Relaxed structures: K4AgAuSb2

In K4AgAuSb2, a fraction x of the Sb atoms was replaced by Bi. Every composition used one cell of 16 atoms with 4 of these sites, and the atoms and the lattice relaxed.

K4AgAuBiSb (Cm), relaxed in PBE (VASP):
{"group": "Cm", "cell": {"a": 8.22, "b": 10.709, "c": 6.522, "beta": 90.58}, "sites": [["Ag", "2a", 0.0043, 0, 0.9955], ["Au", "2a", 0.0057, 0, 0.5041], ["Bi", "2a", 0.2314, 0.5, 0.2493], ["K", "4b", 0.157, 0.3257, 0.746], ["K", "4b", 0.3371, 0.1707, 0.2541], ["Sb", "2a", 0.2705, 0, 0.7508]]}
